Relaxed structures: GaAl2P3

In GaAl2P3, every P atom was replaced by N, As or Sb. Each began in the structure of GaAl2P3, and the atoms and the lattice relaxed within its symmetry.

GaAl2P3 (P31m), relaxed in r2SCAN:
{"group": "P31m", "cell": {"a": 6.684, "c": 6.351}, "sites": [["Al", "1a", 0, 0, 0.0006], ["Al", "3c", 0, 0.3335, 0.4998], ["Ga", "2b", "1/3", "2/3", 0.0011], ["P", "1a", 0, 0, 0.3746], ["P", "2b", "1/3", "2/3", 0.3748], ["P", "3c", 0, 0.3338, 0.8745]]}

GaAl2P3 (P31m), relaxed in PBEsol:
{"group": "P31m", "cell": {"a": 6.672, "c": 6.336}, "sites": [["Al", "1a", 0, 0, 0.0003], ["Al", "3c", 0, 0.3336, 0.4998], ["Ga", "2b", "1/3", "2/3", 0.001], ["P", "1a", 0, 0, 0.3748], ["P", "2b", "1/3", "2/3", 0.3745], ["P", "3c", 0, 0.3343, 0.8749]]}

GaAl2N3 (P31m), relaxed in r2SCAN:
{"group": "P31m", "cell": {"a": 5.422, "c": 5.057}, "sites": [["Al", "1a", 0, 0, 0.9985], ["Al", "3c", 0, 0.3313, 0.4972], ["Ga", "2b", "1/3", "2/3", 0.9985], ["N", "1a", 0, 0, 0.374], ["N", "2b", "1/3", "2/3", 0.3864], ["N", "3c", 0, 0.3251, 0.872]]}

GaAl2N3 (P31m), relaxed in PBEsol:
{"group": "P31m", "cell": {"a": 5.429, "c": 5.062}, "sites": [["Al", "1a", 0, 0, 0.9985], ["Al", "3c", 0, 0.3315, 0.497], ["Ga", "2b", "1/3", "2/3", 0.9986], ["N", "1a", 0, 0, 0.3743], ["N", "2b", "1/3", "2/3", 0.386], ["N", "3c", 0, 0.3257, 0.8723]]}

GaAl2As3 (P31m), relaxed in PBEsol:
{"group": "P31m", "cell": {"a": 6.926, "c": 6.58}, "sites": [["Al", "1a", 0, 0, 0.001], ["Al", "3c", 0, 0.3335, 0.4997], ["As", "1a", 0, 0, 0.3749], ["As", "2b", "1/3", "2/3", 0.3747], ["As", "3c", 0, 0.3338, 0.8745], ["Ga", "2b", "1/3", "2/3", 0.0011]]}

GaAl2Sb3 (P31m), relaxed in r2SCAN:
{"group": "P31m", "cell": {"a": 7.523, "c": 7.163}, "sites": [["Al", "1a", 0, 0, 0.0013], ["Al", "3c", 0, 0.3339, 0.5001], ["Ga", "2b", "1/3", "2/3", 0.001], ["Sb", "1a", 0, 0, 0.3751], ["Sb", "2b", "1/3", "2/3", 0.3733], ["Sb", "3c", 0, 0.3348, 0.8749]]}

GaAl2Sb3 (P31m), relaxed in PBEsol:
{"group": "P31m", "cell": {"a": 7.498, "c": 7.132}, "sites": [["Al", "1a", 0, 0, 0.001], ["Al", "3c", 0, 0.3339, 0.5001], ["Ga", "2b", "1/3", "2/3", 0.0008], ["Sb", "1a", 0, 0, 0.3753], ["Sb", "2b", "1/3", "2/3", 0.3731], ["Sb", "3c", 0, 0.3351, 0.8752]]}

GaAl2As3 (P31m), held on the lattice of GaAl2P3, relaxed in r2SCAN:
{"group": "P31m", "cell": {"a": 6.684, "c": 6.351}, "sites": [["Al", "1a", 0, 0, 0.0009], ["Al", "3c", 0, 0.3334, 0.4999], ["As", "1a", 0, 0, 0.3743], ["As", "2b", "1/3", "2/3", 0.3749], ["As", "3c", 0, 0.3337, 0.8741], ["Ga", "2b", "1/3", "2/3", 0.0016]]}

GaAl2As3 (P31m), held on the lattice of GaAl2P3, relaxed in PBEsol:
{"group": "P31m", "cell": {"a": 6.672, "c": 6.336}, "sites": [["Al", "1a", 0, 0, 0.0004], ["Al", "3c", 0, 0.3334, 0.4999], ["As", "1a", 0, 0, 0.3743], ["As", "2b", "1/3", "2/3", 0.3747], ["As", "3c", 0, 0.3341, 0.8744], ["Ga", "2b", "1/3", "2/3", 0.0015]]}
